Relaxed structures: Ti2CoCu

A uniaxial stress strained Ti2CoCu along [100]. Positive strain is tensile. Indices refer to the conventional cell of the ordered crystal (P4/mmm). On the cubic axes of the simpler crystal in which Co and Cu aren't told apart, [100] is of the type <110>. The atoms and the rest of the lattice relaxed, so that the only stress is the imposed one.

Ti2CoCu (P4/mmm), unstable to distortion according to a learned potential, relaxed in PBEsol (GPAW):
{"group": "P4/mmm", "cell": {"a": 4.249, "c": 2.94}, "sites": [["Co", "1d", 0.5, 0.5, 0.5], ["Cu", "1b", 0, 0, 0.5], ["Ti", "2f", 0, 0.5, 0]]}

Ti2CoCu (P4/mmm), -2% uniaxial strain along [100], relaxed in PBEsol (GPAW):
{"group": "Pmmm", "cell": {"a": 2.993, "b": 4.165, "c": 4.239}, "sites": [["Co", "1h", 0.5, 0.5, 0.5], ["Cu", "1b", 0.5, 0, 0], ["Ti", "1c", 0, 0, 0.5], ["Ti", "1e", 0, 0.5, 0]]}

Ti2CoCu (P4/mmm), -1% uniaxial strain along [100], relaxed in PBEsol (GPAW):
{"group": "Pmmm", "cell": {"a": 2.966, "b": 4.207, "c": 4.245}, "sites": [["Co", "1h", 0.5, 0.5, 0.5], ["Cu", "1b", 0.5, 0, 0], ["Ti", "1c", 0, 0, 0.5], ["Ti", "1e", 0, 0.5, 0]]}

Ti2CoCu (P4/mmm), +1% uniaxial strain along [100], relaxed in PBEsol (GPAW):
{"group": "Pmmm", "cell": {"a": 2.915, "b": 4.253, "c": 4.292}, "sites": [["Co", "1h", 0.5, 0.5, 0.5], ["Cu", "1b", 0.5, 0, 0], ["Ti", "1c", 0, 0, 0.5], ["Ti", "1e", 0, 0.5, 0]]}

Ti2CoCu (P4/mmm), +2% uniaxial strain along [100], relaxed in PBEsol (GPAW):
{"group": "Pmmm", "cell": {"a": 2.892, "b": 4.256, "c": 4.334}, "sites": [["Co", "1h", 0.5, 0.5, 0.5], ["Cu", "1b", 0.5, 0, 0], ["Ti", "1c", 0, 0, 0.5], ["Ti", "1e", 0, 0.5, 0]]}

Ti2CoCu (P4/mmm), +2% uniaxial strain along [100], other dimensions held, relaxed in PBEsol (GPAW):
{"group": "Pmmm", "cell": {"a": 2.94, "b": 4.249, "c": 4.334}, "sites": [["Co", "1h", 0.5, 0.5, 0.5], ["Cu", "1b", 0.5, 0, 0], ["Ti", "1c", 0, 0, 0.5], ["Ti", "1e", 0, 0.5, 0]]}
